Relaxed structures: Sc6SeS5

Films of Sc6SeS5 with (010) faces were cut to different thicknesses. Each has the bulk's composition, and bare surfaces. Indices refer to the conventional cell of the ordered crystal (C2/m). On the cubic axes of the simpler crystal in which S and Se aren't told apart, (010) is of the type {110}. The in-plane lattice was held at the bulk's, and all atoms relaxed.

The (010) surface of Sc6SeS5 (C2/m), 5.5 Å film, relaxed in r2SCAN:
12
Lattice="6.4424 0.0031 0 -2.1453 6.0624 0 0 0 16.7952" pbc="T T F"
S 0 0 6.504
S 2.149 3.033 6.504
Sc 4.233 1.43 6.736
Sc 0.064 4.635 6.736
S 3.221 0.002 8.398
Sc 1.16 1.456 8.398
Se -1.073 3.031 8.398
Sc 3.138 4.609 8.398
Sc 4.233 1.43 10.06
Sc 0.064 4.635 10.06
S 0 0 10.291
S 2.149 3.033 10.291

The (010) surface of Sc6SeS5 (C2/m), 5.5 Å film, relaxed in PBEsol:
12
Lattice="6.3669 0.0042 0 -2.1191 5.9906 0 0 0 16.7952" pbc="T T F"
S 0 0 6.512
S 2.124 2.997 6.512
Sc 4.186 1.417 6.746
Sc 0.062 4.577 6.746
S 3.183 0.002 8.398
Sc 1.141 1.443 8.398
Se -1.06 2.995 8.398
Sc 3.107 4.552 8.398
Sc 4.186 1.417 10.049
Sc 0.062 4.577 10.049
S 0 0 10.283
S 2.124 2.997 10.283

The (010) surface of Sc6SeS5 (C2/m), 11.0 Å film, relaxed in r2SCAN:
24
Lattice="6.4424 0.0031 0 -2.1453 6.0624 0 0 0 22.3051" pbc="T T F"
S 0 0 6.433
S 2.149 3.033 6.431
Sc 4.192 1.382 6.728
Sc 0.105 4.683 6.728
Sc 1.186 1.431 8.246
Sc 3.111 4.635 8.246
Se -1.073 3.031 8.357
S 3.221 0.002 8.463
S 0 0 10.217
Sc 4.25 1.423 10.215
S 2.149 3.033 10.165
Sc 0.047 4.642 10.215
S 3.221 0.002 12.14
Sc 1.12 1.611 12.09
S -1.073 3.031 12.088
Sc 3.177 4.455 12.09
S 2.149 3.033 13.842
Se 0 0 13.948
Sc 4.184 1.603 14.059
Sc 0.113 4.462 14.059
Sc 1.178 1.652 15.577
Sc 3.119 4.413 15.577
S 3.221 0.002 15.874
S -1.073 3.031 15.872

The (010) surface of Sc6SeS5 (C2/m), 11.0 Å film, relaxed in PBEsol:
24
Lattice="6.3669 0.0042 0 -2.1191 5.9906 0 0 0 22.3051" pbc="T T F"
S 0 0 6.48
S 2.124 2.997 6.48
Sc 4.159 1.387 6.783
Sc 0.089 4.608 6.783
Sc 1.155 1.426 8.296
Sc 3.093 4.569 8.296
Se -1.06 2.995 8.41
S 3.183 0.002 8.491
S 0 0 10.226
Sc 4.201 1.417 10.246
S 2.124 2.997 10.169
Sc 0.047 4.578 10.246
S 3.183 0.002 12.136
Sc 1.106 1.583 12.059
S -1.06 2.995 12.079
Sc 3.141 4.412 12.059
S 2.124 2.997 13.814
Se 0 0 13.895
Sc 4.152 1.574 14.009
Sc 0.096 4.421 14.009
Sc 1.149 1.613 15.522
Sc 3.099 4.382 15.522
S 3.183 0.002 15.825
S -1.06 2.995 15.825

The (010) surface of Sc6SeS5 (C2/m), 16.5 Å film, relaxed in r2SCAN:
36
Lattice="6.4424 0.0031 0 -2.1453 6.0624 0 0 0 27.8149" pbc="T T F"
S 0 0 6.411
S 2.149 3.033 6.4
Sc 4.192 1.383 6.69
Sc 0.105 4.683 6.69
Sc 1.189 1.434 8.222
Sc 3.108 4.631 8.222
Se -1.073 3.031 8.317
S 3.221 0.002 8.422
S 2.149 3.033 10.135
S 0 0 10.207
Sc 4.246 1.426 10.175
Sc 0.051 4.639 10.175
S -1.073 3.031 12.03
S 3.221 0.002 12.088
Sc 1.146 1.641 12.093
Sc 3.151 4.424 12.093
Se 0 0 13.907
Sc 4.171 1.631 13.907
S 2.149 3.033 13.907
Sc 0.126 4.435 13.907
S 3.221 0.002 15.727
Sc 1.146 1.641 15.722
Sc 3.151 4.424 15.722
S -1.073 3.031 15.785
S 0 0 17.608
Sc 4.246 1.426 17.64
Sc 0.051 4.639 17.64
S 2.149 3.033 17.679
S 3.221 0.002 19.393
Se -1.073 3.031 19.498
Sc 1.189 1.434 19.593
Sc 3.108 4.631 19.593
Sc 4.192 1.383 21.125
Sc 0.105 4.683 21.125
S 0 0 21.403
S 2.149 3.033 21.415

The (010) surface of Sc6SeS5 (C2/m), 16.5 Å film, relaxed in PBEsol:
36
Lattice="6.3669 0.0042 0 -2.1191 5.9906 0 0 0 27.8149" pbc="T T F"
S 0 0 6.495
S 2.124 2.997 6.484
Sc 4.159 1.388 6.782
Sc 0.089 4.606 6.782
Sc 1.158 1.429 8.311
Sc 3.09 4.565 8.311
Se -1.06 2.995 8.408
S 3.183 0.002 8.486
Sc 4.193 1.419 10.246
S 2.124 2.997 10.175
Sc 0.055 4.576 10.246
S 0 0 10.257
S 3.183 0.002 12.12
Sc 1.131 1.607 12.089
S -1.06 2.995 12.054
Sc 3.117 4.388 12.089
Se 0 0 13.907
Sc 4.142 1.598 13.907
S 2.124 2.997 13.907
Sc 0.106 4.397 13.907
S 3.183 0.002 15.695
Sc 1.131 1.607 15.725
Sc 3.117 4.388 15.725
S -1.06 2.995 15.761
S 0 0 17.558
Sc 4.193 1.419 17.569
S 2.124 2.997 17.64
Sc 0.055 4.576 17.569
S 3.183 0.002 19.329
Se -1.06 2.995 19.407
Sc 1.158 1.429 19.504
Sc 3.09 4.565 19.504
Sc 4.159 1.388 21.033
Sc 0.089 4.606 21.033
S 0 0 21.32
S 2.124 2.997 21.331
